MgCuTeF (P4/nmm)

MgCuTeF was modelled from CaCuTeF (P4/nmm) by replacing Ca by Mg.

We optimised the atoms and lattice with plane-wave r2SCAN in our DFT code, keeping the symmetry. For comparison we relaxed it with the hybrid HSE06 (our DFT code), PBEsol (our DFT code) and the hybrid HISS+SOC (our DFT code).

Computing times, on virtual CPUs of a shared AMD EPYC server
Method | k-points | One run
r2SCAN (our DFT code) | 9×9×4 | 50 s on 1 CPU
r2SCAN (VASP) | 9×9×4 | not given
PBEsol (our DFT code) | 9×9×4 | 31 s on 1 CPU
SCAN+rVV10 (VASP) | 9×9×4 | not given
HSE06 (our DFT code) | 9×9×4 | 44 s on 6 CPUs
HISS+SOC (our DFT code) | 9×9×4 | 2.7 min on 16 CPUs
One run is the wall time to compute the 8-atom cell from scratch, at fixed geometry with those k-points, plus any analysis of its bands, orbitals and charges, which differs between methods.

HISS is a doubly range-separated hybrid on PBE, with exact exchange only at middle range.

Band gap (eV): r2SCAN gives 0.62, HSE06 gives 0.86, PBEsol gives 0.19, HISS+SOC gives 1.06
Formation energy (eV/atom): r2SCAN gives −1.474, HSE06 gives −1.477, PBEsol gives −1.341
Volume per atom (Å³): r2SCAN gives 16.68, HSE06 gives 16.82, PBEsol gives 16.40, HISS+SOC gives 16.78
Bulk modulus (GPa): HSE06 gives 70, PBEsol gives 72
Shear modulus (GPa): HSE06 gives 9, PBEsol gives 13
Debye temperature from elasticity (K): HSE06 gives 164, PBEsol gives 194
Highest phonon at Γ (cm⁻¹): HSE06 gives 298, PBEsol gives 297

In r2SCAN the gap is nearly direct; the valence edge is mainly Te p.

At 0 K, PBEsol finds no imaginary vibration at the zone centre.

The crystal is tetragonal, P4/nmm (No. 129, origin choice 1), with a = 3.824 Å, c = 9.127 Å. Its sites are F 2b (0, 0, 1/2); Mg 2c (1/2, 0, 0.380); Cu 2a (0, 0, 0); Te 2c (0, 1/2, 0.201).